Relaxed structures: Zr6MnSn2

In Zr6MnSn2, a fraction x of the Sn atoms was replaced by Pb. Every composition used one cell of 9 atoms with 2 of these sites, and the atoms and the lattice relaxed.

Zr6MnSn2 (P-62m), relaxed in optPBE-vdW (VASP):
{"group": "P-62m", "cell": {"a": 8.01, "c": 3.512}, "sites": [["Mn", "1a", 0, 0, 0], ["Sn", "2d", "1/3", "2/3", 0.5], ["Zr", "3f", 0, 0.6102, 0], ["Zr", "3g", 0, 0.2415, 0.5]]}

Zr6MnSn2 (P-62m), relaxed in r2SCAN+rVV10 (our DFT code):
{"group": "P-62m", "cell": {"a": 7.974, "c": 3.478}, "sites": [["Mn", "1a", 0, 0, 0], ["Sn", "2d", "1/3", "2/3", 0.5], ["Zr", "3f", 0, 0.6093, 0], ["Zr", "3g", 0, 0.2416, 0.5]]}

Zr6MnSn2 (P-62m), relaxed in HISS (our DFT code):
{"group": "P-62m", "cell": {"a": 8.079, "c": 3.405}, "sites": [["Mn", "1a", 0, 0, 0], ["Sn", "2d", "1/3", "2/3", 0.5], ["Zr", "3f", 0, 0.6118, 0], ["Zr", "3g", 0, 0.2398, 0.5]]}

Zr6MnSn2 (P-62m), relaxed in LDA (SIESTA):
{"group": "P-62m", "cell": {"a": 7.851, "c": 3.428}, "sites": [["Mn", "1a", 0, 0, 0], ["Sn", "2d", "1/3", "2/3", 0.5], ["Zr", "3f", 0, 0.61, 0], ["Zr", "3g", 0, 0.2418, 0.5]]}

Zr6MnSnPb (P-6), relaxed in PBEsol (our DFT code):
{"group": "P-6", "cell": {"a": 7.942, "c": 3.47}, "sites": [["Mn", "1a", 0, 0, 0], ["Pb", "1f", "2/3", "1/3", 0.5], ["Sn", "1d", "1/3", "2/3", 0.5], ["Zr", "3j", 0.0062, 0.6166, 0], ["Zr", "3k", 0.0007, 0.2408, 0.5]]}

Zr6MnSnPb (P-6), relaxed in optPBE-vdW (VASP):
{"group": "P-6", "cell": {"a": 8.059, "c": 3.521}, "sites": [["Mn", "1a", 0, 0, 0], ["Pb", "1f", "2/3", "1/3", 0.5], ["Sn", "1d", "1/3", "2/3", 0.5], ["Zr", "3j", 0.0068, 0.6182, 0], ["Zr", "3k", 0.0007, 0.2402, 0.5]]}

Zr6MnSnPb (P-6), relaxed in r2SCAN+rVV10 (our DFT code):
{"group": "P-6", "cell": {"a": 8.006, "c": 3.494}, "sites": [["Mn", "1a", 0, 0, 0], ["Pb", "1f", "2/3", "1/3", 0.5], ["Sn", "1d", "1/3", "2/3", 0.5], ["Zr", "3j", 0.0059, 0.6156, 0], ["Zr", "3k", 0.0007, 0.2404, 0.5]]}

Zr6MnSnPb (P-6), relaxed in HISS (our DFT code):
{"group": "P-6", "cell": {"a": 8.116, "c": 3.42}, "sites": [["Mn", "1a", 0, 0, 0], ["Pb", "1f", "2/3", "1/3", 0.5], ["Sn", "1d", "1/3", "2/3", 0.5], ["Zr", "3j", 0.0058, 0.6184, 0], ["Zr", "3k", 0.0012, 0.2389, 0.5]]}

Zr6MnSnPb (P-6), relaxed in HSE06 (our DFT code):
{"group": "P-6", "cell": {"a": 8.115, "c": 3.42}, "sites": [["Mn", "1a", 0, 0, 0], ["Pb", "1f", "2/3", "1/3", 0.5], ["Sn", "1d", "1/3", "2/3", 0.5], ["Zr", "3j", 0.006, 0.6195, 0], ["Zr", "3k", 0.0009, 0.2391, 0.5]]}

Zr6MnSnPb (P-6), relaxed in LDA (SIESTA):
{"group": "P-6", "cell": {"a": 7.896, "c": 3.437}, "sites": [["Mn", "1a", 0, 0, 0], ["Pb", "1f", "2/3", "1/3", 0.5], ["Sn", "1d", "1/3", "2/3", 0.5], ["Zr", "3j", 0.0065, 0.6176, 0], ["Zr", "3k", 0.0007, 0.2405, 0.5]]}

Zr6MnPb2 (P-62m), relaxed in PBEsol (our DFT code):
{"group": "P-62m", "cell": {"a": 7.979, "c": 3.486}, "sites": [["Mn", "1a", 0, 0, 0], ["Pb", "2d", "1/3", "2/3", 0.5], ["Zr", "3f", 0, 0.6177, 0], ["Zr", "3g", 0, 0.2387, 0.5]]}

Zr6MnPb2 (P-62m), relaxed in optPBE-vdW (VASP):
{"group": "P-62m", "cell": {"a": 8.111, "c": 3.529}, "sites": [["Mn", "1a", 0, 0, 0], ["Pb", "2d", "1/3", "2/3", 0.5], ["Zr", "3f", 0, 0.6197, 0], ["Zr", "3g", 0, 0.238, 0.5]]}

Zr6MnPb2 (P-62m), relaxed in HISS (our DFT code):
{"group": "P-62m", "cell": {"a": 8.155, "c": 3.434}, "sites": [["Mn", "1a", 0, 0, 0], ["Pb", "2d", "1/3", "2/3", 0.5], ["Zr", "3f", 0, 0.6195, 0], ["Zr", "3g", 0, 0.2368, 0.5]]}

Zr6MnPb2 (P-62m), relaxed in HSE06 (our DFT code):
{"group": "P-62m", "cell": {"a": 8.161, "c": 3.43}, "sites": [["Mn", "1a", 0, 0, 0], ["Pb", "2d", "1/3", "2/3", 0.5], ["Zr", "3f", 0, 0.621, 0], ["Zr", "3g", 0, 0.237, 0.5]]}

Zr6MnPb2 (P-62m), relaxed in LDA (SIESTA):
{"group": "P-62m", "cell": {"a": 7.943, "c": 3.445}, "sites": [["Mn", "1a", 0, 0, 0], ["Pb", "2d", "1/3", "2/3", 0.5], ["Zr", "3f", 0, 0.6189, 0], ["Zr", "3g", 0, 0.2383, 0.5]]}
